Relaxed structures: PbSi7C4Ge4

Hydrostatic pressure was applied to PbSi7C4Ge4. The atoms and the lattice relaxed at each pressure.

PbSi7C4Ge4 (P3m1), unstable to distortion according to a learned potential, relaxed in PBEsol (VASP):
{"group": "P3m1", "cell": {"a": 3.265, "c": 26.794}, "sites": [["C", "1a", 0, 0, 0.7366], ["C", "1a", 0, 0, 0.9637], ["C", "1b", "1/3", "2/3", 0.6443], ["C", "1c", "2/3", "1/3", 0.4163], ["Ge", "1a", 0, 0, 0.302], ["Ge", "1a", 0, 0, 0.5344], ["Ge", "1b", "1/3", "2/3", 0.0901], ["Ge", "1c", "2/3", "1/3", 0.8554], ["Pb", "1b", "1/3", "2/3", 0.2027], ["Si", "1a", 0, 0, 0.0354], ["Si", "1a", 0, 0, 0.3934], ["Si", "1a", 0, 0, 0.6237], ["Si", "1a", 0, 0, 0.8073], ["Si", "1b", "1/3", "2/3", 0.7159], ["Si", "1c", "2/3", "1/3", 0.4863], ["Si", "1c", "2/3", "1/3", 0.9444]]}

PbSi7C4Ge4 (P3m1), at 2.5 GPa, relaxed in PBEsol (VASP):
{"group": "P3m1", "cell": {"a": 3.23, "c": 26.677}, "sites": [["C", "1a", 0, 0, 0.7364], ["C", "1a", 0, 0, 0.965], ["C", "1b", "1/3", "2/3", 0.644], ["C", "1c", "2/3", "1/3", 0.4147], ["Ge", "1a", 0, 0, 0.3009], ["Ge", "1a", 0, 0, 0.534], ["Ge", "1b", "1/3", "2/3", 0.0922], ["Ge", "1c", "2/3", "1/3", 0.8567], ["Pb", "1b", "1/3", "2/3", 0.2034], ["Si", "1a", 0, 0, 0.0366], ["Si", "1a", 0, 0, 0.3917], ["Si", "1a", 0, 0, 0.6233], ["Si", "1a", 0, 0, 0.8072], ["Si", "1b", "1/3", "2/3", 0.7157], ["Si", "1c", "2/3", "1/3", 0.4847], ["Si", "1c", "2/3", "1/3", 0.9456]]}

PbSi7C4Ge4 (P3m1), at 5 GPa, relaxed in PBEsol (VASP):
{"group": "P3m1", "cell": {"a": 3.003, "c": 29.818}, "sites": [["C", "1a", 0, 0, 0.7261], ["C", "1a", 0, 0, 0.98], ["C", "1b", "1/3", "2/3", 0.6414], ["C", "1c", "2/3", "1/3", 0.4037], ["Ge", "1a", 0, 0, 0.3011], ["Ge", "1a", 0, 0, 0.5383], ["Ge", "1b", "1/3", "2/3", 0.1086], ["Ge", "1c", "2/3", "1/3", 0.8748], ["Pb", "1b", "1/3", "2/3", 0.21], ["Si", "1a", 0, 0, 0.0424], ["Si", "1a", 0, 0, 0.3834], ["Si", "1a", 0, 0, 0.6206], ["Si", "1a", 0, 0, 0.79], ["Si", "1b", "1/3", "2/3", 0.7054], ["Si", "1c", "2/3", "1/3", 0.4685], ["Si", "1c", "2/3", "1/3", 0.9577]]}

PbSi7C4Ge4 (P3m1), at 7.5 GPa, relaxed in PBEsol (VASP):
{"group": "P3m1", "cell": {"a": 2.985, "c": 29.584}, "sites": [["C", "1a", 0, 0, 0.7268], ["C", "1a", 0, 0, 0.9799], ["C", "1b", "1/3", "2/3", 0.6417], ["C", "1c", "2/3", "1/3", 0.4035], ["Ge", "1a", 0, 0, 0.3005], ["Ge", "1a", 0, 0, 0.5381], ["Ge", "1b", "1/3", "2/3", 0.109], ["Ge", "1c", "2/3", "1/3", 0.8744], ["Pb", "1b", "1/3", "2/3", 0.2097], ["Si", "1a", 0, 0, 0.0426], ["Si", "1a", 0, 0, 0.3828], ["Si", "1a", 0, 0, 0.6205], ["Si", "1a", 0, 0, 0.7909], ["Si", "1b", "1/3", "2/3", 0.7058], ["Si", "1c", "2/3", "1/3", 0.4684], ["Si", "1c", "2/3", "1/3", 0.9574]]}
